Computed properties of NaAlTe2 (C2)

NaAlTe2 was modelled from NaAlSe2 (C2) by replacing Se by Te.

The geometry is from r2SCAN (our DFT code, 500 eV cutoff) under symmetry constraints. Single-point runs followed with the hybrid HSE06 (VASP). Values from PBEsol (our DFT code) follow a separate relaxation.

Computing times, on virtual CPUs of a shared AMD EPYC server
Method | k-points | One run
r2SCAN (our DFT code) | 5×5×4 | 2.1 min on 1 CPU
PBEsol (our DFT code) | 5×5×4 | 71 s on 1 CPU
rSCAN (GPAW) | 5×5×4 | not given
mTASK (VASP) | 5×5×4 | not given
r2SCANh (VASP) | 3×3×2 | not given
HSE06 (VASP) | 3×3×2 | not given
One run is the wall time to compute the 8-atom cell from scratch, at fixed geometry with those k-points, plus any analysis of its bands, orbitals and charges, which differs between methods.

Spin-orbit coupling is left out of the properties listed below, though the crystal holds Te.

The crystal is monoclinic (C2). Its primitive cell in extended XYZ format, in Å:
8
Lattice="-7.6681 -0.0095 3.247 7.6681 -0.0095 3.247 0 7.3832 -0.018" pbc="T T T"
Na 7.662 -0.01 3.247
Na 3.763 3.682 3.238
Al -3.755 -0.01 3.247
Al 3.79 -0.01 3.247
Te 2.372 5.933 1.546
Te 2.372 1.431 4.93
Te -2.346 5.919 1.56
Te -2.346 1.445 4.916

Na has 4 Te at 3.14 to 3.19 Å; Al has 4 Te at 2.62 to 2.64 Å.

Property | r2SCAN | HSE06 | PBEsol
Band gap (eV) | 2.53 | 2.94 | 2.14
Formation energy (eV/atom) | −0.792 | n/a | −0.589
Volume per atom (Å³) | 45.96 | n/a | 45.26
Mean static permittivity | 5.0 | n/a | 5.3
Harmonic-mean electron mass (m_e) | 0.843 | n/a | 0.889
Harmonic-mean hole mass (m_e) | 1.20 | n/a | 1.16

In r2SCAN the gap is indirect; the valence edge is mainly Te p; the conduction edge is mainly Al s and Te p. mTASK in the program VASP disagrees on the band gap, giving 4.01 eV.

A sample of this composition has been made, with a cell that fits I4/mcm (quoted by Elbaa et al., 2026).

At 0 K, r2SCAN finds no imaginary vibration at the zone centre, though PBEsol finds almost no stiffness against one strain.